Relaxed structures: BaTi3O6

In BaTi3O6, every Ti atom was replaced by Zr or Hf. Each began in the structure of BaTi3O6, and the atoms and the lattice relaxed within its symmetry.

BaTi3O6 (R32), spin-polarized, unstable to distortion according to a learned potential, relaxed in PBEsol (Quantum ESPRESSO):
{"group": "R32", "cell": {"a": 5.43, "c": 13.702}, "sites": [["Ba", "3b", 0, 0, 0.5], ["O", "9d", 0, 0.3644, 0], ["O", "9e", 0, 0.5346, 0.5], ["Ti", "3a", 0, 0, 0], ["Ti", "6c", 0, 0, 0.2467]]}

BaHf3O6 (R32), held on the lattice of BaTi3O6, relaxed in PBEsol (Quantum ESPRESSO):
{"group": "R32", "cell": {"a": 5.43, "c": 13.702}, "sites": [["Ba", "3b", 0, 0, 0.5], ["Hf", "3a", 0, 0, 0], ["Hf", "6c", 0, 0, 0.2522], ["O", "9d", 0, 0.3723, 0], ["O", "9e", 0, 0.5449, 0.5]]}
